Relaxed structures: Fe6Co6PtNi

Biaxial strain was applied to Fe6Co6PtNi in the (100) plane. Positive strain is tensile. The atoms and the rest of the lattice relaxed, so that the only stress is the imposed one.

Fe6Co6PtNi (P4mm), -0.5% biaxial strain in the (100) plane, spin-polarized, relaxed in PBE:
{"group": "Pmm2", "cell": {"a": 2.838, "b": 2.872, "c": 20.193}, "sites": [["Co", "1d", 0.5, 0.5, 0.0631], ["Co", "1d", 0.5, 0.5, 0.1999], ["Co", "1d", 0.5, 0.5, 0.3712], ["Co", "1d", 0.5, 0.5, 0.5076], ["Co", "1d", 0.5, 0.5, 0.6467], ["Co", "1d", 0.5, 0.5, 0.7867], ["Fe", "1a", 0, 0, 0.135], ["Fe", "1a", 0, 0, 0.4359], ["Fe", "1a", 0, 0, 0.5763], ["Fe", "1a", 0, 0, 0.7163], ["Fe", "1a", 0, 0, 0.8552], ["Fe", "1a", 0, 0, 0.9956], ["Ni", "1d", 0.5, 0.5, 0.9251], ["Pt", "1a", 0, 0, 0.2854]]}

Fe6Co6PtNi (P4mm), +0.5% biaxial strain in the (100) plane, spin-polarized, relaxed in PBE:
{"group": "Pmm2", "cell": {"a": 2.833, "b": 2.867, "c": 20.396}, "sites": [["Co", "1d", 0.5, 0.5, 0.2137], ["Co", "1d", 0.5, 0.5, 0.3535], ["Co", "1d", 0.5, 0.5, 0.4924], ["Co", "1d", 0.5, 0.5, 0.6287], ["Co", "1d", 0.5, 0.5, 0.8], ["Co", "1d", 0.5, 0.5, 0.9366], ["Fe", "1a", 0, 0, 0.0042], ["Fe", "1a", 0, 0, 0.1451], ["Fe", "1a", 0, 0, 0.284], ["Fe", "1a", 0, 0, 0.4237], ["Fe", "1a", 0, 0, 0.5638], ["Fe", "1a", 0, 0, 0.865], ["Ni", "1d", 0.5, 0.5, 0.075], ["Pt", "1a", 0, 0, 0.7144]]}

Fe6Co6PtNi (P4mm), +1% biaxial strain in the (100) plane, spin-polarized, relaxed in PBE:
{"group": "Pmm2", "cell": {"a": 2.815, "b": 2.881, "c": 20.497}, "sites": [["Co", "1d", 0.5, 0.5, 0.2139], ["Co", "1d", 0.5, 0.5, 0.3536], ["Co", "1d", 0.5, 0.5, 0.4924], ["Co", "1d", 0.5, 0.5, 0.6286], ["Co", "1d", 0.5, 0.5, 0.7999], ["Co", "1d", 0.5, 0.5, 0.9364], ["Fe", "1a", 0, 0, 0.004], ["Fe", "1a", 0, 0, 0.1453], ["Fe", "1a", 0, 0, 0.2842], ["Fe", "1a", 0, 0, 0.4238], ["Fe", "1a", 0, 0, 0.5638], ["Fe", "1a", 0, 0, 0.8649], ["Ni", "1d", 0.5, 0.5, 0.075], ["Pt", "1a", 0, 0, 0.7143]]}

Fe6Co6PtNi (P4mm), +1% biaxial strain in the (100) plane, other dimensions held, spin-polarized, relaxed in PBE:
{"group": "Pmm2", "cell": {"a": 2.853, "b": 2.881, "c": 20.497}, "sites": [["Co", "1d", 0.5, 0.5, 0.2137], ["Co", "1d", 0.5, 0.5, 0.3536], ["Co", "1d", 0.5, 0.5, 0.4924], ["Co", "1d", 0.5, 0.5, 0.6287], ["Co", "1d", 0.5, 0.5, 0.7999], ["Co", "1d", 0.5, 0.5, 0.9366], ["Fe", "1a", 0, 0, 0.0041], ["Fe", "1a", 0, 0, 0.1452], ["Fe", "1a", 0, 0, 0.2841], ["Fe", "1a", 0, 0, 0.4238], ["Fe", "1a", 0, 0, 0.564], ["Fe", "1a", 0, 0, 0.8648], ["Ni", "1d", 0.5, 0.5, 0.0749], ["Pt", "1a", 0, 0, 0.7144]]}
